Relaxed structures: In2NAs

The amount of Cd in In2NAs was varied, by putting it in place of one In atom (4-fold site) in cells of 36, 16 and 8 atoms. In each cell the atoms and the lattice relaxed.

Cd substituting for In (4-fold site) in In2NAs (P3m1), 5.56% Cd, relaxed in PBE (VASP):
{"group": "R3m", "cell": {"a": 11.696, "c": 20.152}, "sites": [["As", "9b", 0.2117, 0.1059, 0.0634], ["As", "9b", 0.2213, 0.4426, 0.0676], ["As", "9b", 0.2213, 0.4427, 0.3981], ["Cd", "3a", 0, 0, 0.137], ["In", "3a", 0, 0, 0.4611], ["In", "3a", 0, 0, 0.7919], ["In", "9b", 0.2215, 0.1108, 0.2673], ["In", "9b", 0.2218, 0.4436, 0.2636], ["In", "9b", 0.2222, 0.4444, 0.5967], ["In", "18c", 0.0057, 0.3356, 0.7937], ["N", "3a", 0, 0, 0.2458], ["N", "3a", 0, 0, 0.5697], ["N", "3a", 0, 0, 0.9006], ["N", "18c", 0.0015, 0.334, 0.9024]]}

Cd substituting for In (4-fold site) in In2NAs (P3m1), 12.5% Cd, relaxed in PBE (VASP):
16
Lattice="-3.8563 0.0039 -6.7941 3.8563 0.0039 -6.7941 -3.8563 -6.6881 0.0038" pbc="T T T"
N -0.017 -2.219 -11.07
N -1.928 -5.556 -10.87
In -3.854 -6.68 -10.441
In -1.928 -3.334 -10.406
As -3.955 -6.656 -7.748
As -1.928 -3.334 -7.699
In -1.928 -5.621 -6.495
In -3.906 -2.217 -6.47
In 0.049 -2.217 -6.47
Cd -5.784 -5.534 -6.265
N -1.928 -5.58 -4.297
N 0.017 -2.223 -4.276
In -1.928 -3.338 -3.723
In -3.858 -6.684 -3.647
As -3.757 -6.66 -0.954
As -1.928 -3.426 -1.011

Cd substituting for In (4-fold site) in In2NAs (P3m1), 25% Cd, relaxed in PBE (VASP):
8
Lattice="3.7937 0 0 -1.8969 3.2855 0 0 0 13.8882" pbc="T T T"
Cd 1.897 1.095 0.439
N 1.897 1.095 2.673
In 0 0 3.212
As 0 0 5.96
In 1.897 1.095 7.332
N 1.897 1.095 9.5
In 0 0 10.152
As 0 0 12.825
